Nb2TiVS8 (Cm)

This crystal was modelled from Nb2TiVO8 (Cm; itself made from VO2 by substitution) by replacing O by S.

We optimised the atoms and lattice with plane-wave PBEsol in our DFT code, keeping the symmetry. We then ran the hybrid HSE06 (our DFT code) and rSCAN (VASP) on the result.

Computing times, on virtual CPUs of a shared Intel Xeon (Granite Rapids) server
Method | k-points | One run
PBEsol (our DFT code) | 7×7×4 | 2.3 min on 8 CPUs
rSCAN (VASP) | 7×7×4 | not given
HSE06 (our DFT code) | 4×4×2 | 8 min on 4 CPUs
One run is the wall time to compute the 12-atom cell from scratch, at fixed geometry with those k-points, plus any analysis of its bands, orbitals and charges, which differs between methods.

The density of states is a broadened average over interpolated bands, and can be 20% or more from the value at the Fermi level itself. The formation energy's elemental references include the S8 molecule. Bulk Nb2TiVS8 was computed with parallel spins. At its relaxed geometry under PBEsol, one antiparallel start ends within 15 meV per magnetic atom, so the true order is left open.

The crystal is monoclinic (Cm). Its primitive cell in POSCAR format:
Nb2TiVS8
1.0
7.1517 -2.3992 -0.1134
7.1517 2.3992 -0.1134
-2.3278 0 7.2665
S Ti V Nb
8 1 1 2
Direct
0.6642 0.6642 0.9863
0.3348 0.3348 0.0046
0.7731 0.7731 0.6573
0.2165 0.2165 0.3416
0.5615 0.5615 0.3465
0.445 0.445 0.6735
0.8984 0.8984 0.3419
0.1114 0.1114 0.6707
0.2815 0.2815 0.694
0.6016 0.6016 0.6637
0.7212 0.7212 0.2915
0.3906 0.3906 0.3283

Property | Method and value
Formation energy (eV/atom) | PBEsol gives −0.926
Spin moment per atom (μB) | PBEsol gives 0.08, HSE06 gives 0.16, rSCAN gives 0.16
Volume per atom (Å³) | PBEsol gives 20.67
Density of states within 0.4 eV of E_F (states/eV per atom) | PBEsol gives 0.47, rSCAN gives 0.37

It has no band gap in PBEsol, and the states at the Fermi level are mainly V d, S p and Nb d.